Relaxed structures: YScN2

The Sc and Y atoms of YScN2 were arranged in different patterns on the sites that they share. All patterns used one cell of 12 atoms with 6 of these sites, and the atoms and the lattice relaxed.

YScN2 (C2/m), relaxed in LDA (Quantum ESPRESSO):
{"group": "C2/m", "cell": {"a": 17.022, "b": 3.28, "c": 5.693, "beta": 109.47}, "sites": [["N", "4i", 0.0825, 0.5, 0.2458], ["N", "4i", 0.0841, 0, 0.7549], ["N", "4i", 0.2466, 0.5, 0.726], ["Sc", "2a", 0, 0, 0], ["Sc", "4i", 0.1678, 0, 0.4968], ["Y", "2d", 0, 0.5, 0.5], ["Y", "4i", 0.1666, 0.5, 0.0038]]}

YScN2 (R-3m), relaxed in LDA (Quantum ESPRESSO):
{"group": "R-3m", "cell": {"a": 3.274, "c": 16.037}, "sites": [["N", "6c", 0, 0, 0.2449], ["Sc", "3b", 0, 0, 0.5], ["Y", "3a", 0, 0, 0]]}
